Relaxed structures: MnFe3Co2

Films of MnFe3Co2 with (010) faces were cut to different thicknesses. Each has the bulk's composition, and bare surfaces. Indices refer to the conventional cell of the ordered crystal (Cmmm). The in-plane lattice was held at the bulk's, and all atoms relaxed.

MnFe3Co2 (Cmmm), spin-polarized, relaxed in PBEsol:
{"group": "Cmmm", "cell": {"a": 3.972, "b": 11.917, "c": 2.785}, "sites": [["Co", "4j", 0, 0.1683, 0.5], ["Fe", "2c", 0, 0.5, 0.5], ["Fe", "4i", 0, 0.3341, 0], ["Mn", "2a", 0, 0, 0]]}

The (010) surface of MnFe3Co2 (Cmmm), 6.0 Å film, spin-polarized, relaxed in PBEsol:
6
Lattice="2.7853 0 0 0 3.9721 0 0 0 17.0111" pbc="T T F"
Fe 0 0 6.52
Co 1.393 1.986 6.638
Fe 1.393 0 8.506
Mn 0 1.986 8.506
Co 1.393 1.986 10.373
Fe 0 0 10.491

The (010) surface of MnFe3Co2 (Cmmm), 6.0 Å film, spin-polarized, relaxed in r2SCAN (doubtful):
6
Lattice="2.8351 0 0 0 4.0898 0 0 0 17.0111" pbc="T T F"
Co 1.418 2.045 6.479
Fe 0 0 6.551
Fe 1.418 0 8.506
Mn 0 2.045 8.506
Fe 0 0 10.46
Co 1.418 2.045 10.532

The (010) surface of MnFe3Co2 (Cmmm), 11.9 Å film, spin-polarized, relaxed in PBEsol:
12
Lattice="2.7853 0 0 0 3.9721 0 0 0 22.9697" pbc="T T F"
Fe 0 0 6.53
Co 1.393 1.986 6.618
Fe 1.393 0 8.514
Mn 0 1.986 8.504
Fe 0 0 10.488
Co 1.393 1.986 10.506
Co 1.393 0 12.464
Fe 0 1.986 12.481
Mn 0 0 14.465
Fe 1.393 1.986 14.456
Co 1.393 0 16.352
Fe 0 1.986 16.44

The (010) surface of MnFe3Co2 (Cmmm), 17.9 Å film, spin-polarized, relaxed in PBEsol:
18
Lattice="2.7853 0 0 0 3.9721 0 0 0 28.9283" pbc="T T F"
Fe 0 0 6.532
Co 1.393 1.986 6.622
Fe 1.393 0 8.516
Mn 0 1.986 8.506
Fe 0 0 10.49
Co 1.393 1.986 10.507
Co 1.393 0 12.461
Fe 0 1.986 12.487
Mn 0 0 14.464
Fe 1.393 1.986 14.464
Fe 0 1.986 16.441
Co 1.393 0 16.467
Fe 0 0 18.438
Co 1.393 1.986 18.421
Fe 1.393 0 20.413
Mn 0 1.986 20.422
Co 1.393 1.986 22.306
Fe 0 0 22.396

The (010) surface of MnFe3Co2 (Cmmm), 17.9 Å film, spin-polarized, relaxed in r2SCAN:
18
Lattice="2.8351 0 0 0 4.0898 0 0 0 28.9283" pbc="T T F"
Co 1.418 2.045 6.379
Fe 0 0 6.476
Fe 1.418 0 8.415
Mn 0 2.045 8.4
Fe 0 0 10.452
Co 1.418 2.045 10.46
Co 1.418 0 12.418
Fe 0 2.045 12.434
Mn 0 0 14.464
Fe 1.418 2.045 14.464
Co 1.418 0 16.51
Fe 0 2.045 16.494
Fe 0 0 18.477
Co 1.418 2.045 18.468
Fe 1.418 0 20.513
Mn 0 2.045 20.528
Fe 0 0 22.453
Co 1.418 2.045 22.549
